Trigonal LiVTe2 from first principles

LiVTe2 was derived from LiNbTe2 (P63/mmc) by replacing Nb by V, then rearranging the Li and V atoms into a pattern of space group P-3m1.

Method
The geometry is from r2SCAN (VASP, 520 eV cutoff) under symmetry constraints. Values from PBEsol (Quantum ESPRESSO) follow a separate relaxation.

Computing times, on virtual CPUs of a shared Intel Xeon server
Method | k-points | One run
r2SCAN (VASP) | 10×10×1 | not given
r2SCAN (GPAW) | 10×10×1 | 2.5 min on 8 CPUs
PBEsol (Quantum ESPRESSO) | 10×10×1 | not given
MGGAC (VASP) | 10×10×1 | not given
One run is the wall time to compute the 16-atom cell from scratch, at fixed geometry with those k-points, plus any analysis of its bands, orbitals and charges, which differs between methods.

A machine-learned potential finds that this structure, once disturbed, distorts and gains at least 13 meV per atom. The density of states is a broadened average over interpolated bands, and can be 20% or more from the value at the Fermi level itself.

Structure
data_LiVTe2
_symmetry_space_group_name_H-M 'P-3m1'
_symmetry_Int_Tables_number 164
_cell_length_a 3.694
_cell_length_b 3.694
_cell_length_c 29.84
_cell_angle_alpha 90
_cell_angle_beta 90
_cell_angle_gamma 120
loop_
_atom_site_label
_atom_site_fract_x
_atom_site_fract_y
_atom_site_fract_z
Li1 0 0 0.2563
V1 0 0 0
V2 0 0 0.5
Li2 0 0 0.1374
V3 0 0 0.387
Te1 0.6667 0.3333 0.1967
Te2 0.3333 0.6667 0.3306
Te3 0.6667 0.3333 0.0558
Te4 0.3333 0.6667 0.4436

Properties
Formation energy (eV/atom): r2SCAN gives −0.482, PBEsol gives −0.420
Volume per atom (Å³): r2SCAN gives 22.04, PBEsol gives 21.07
Density of states within 0.4 eV of E_F (states/eV per atom): r2SCAN gives 0.59, PBEsol gives 0.58

It has no band gap in r2SCAN, and the states at the Fermi level are mainly V d. The hybrid HSE06 in the program VASP has no result, as it failed a test of convergence. PBEsol+DMFT in the program w2dynamics has no result, as its moments came out too far above those with which the cell was relaxed.

Stability
At 0 K, the machine-learned potential SevenNet-l3i5 finds it unstable, with imaginary vibration in a supercell of 64 atoms (down to 76i cm⁻¹). In r2SCAN another ordering, of space group P63/mmc, lies 128 meV/atom lower.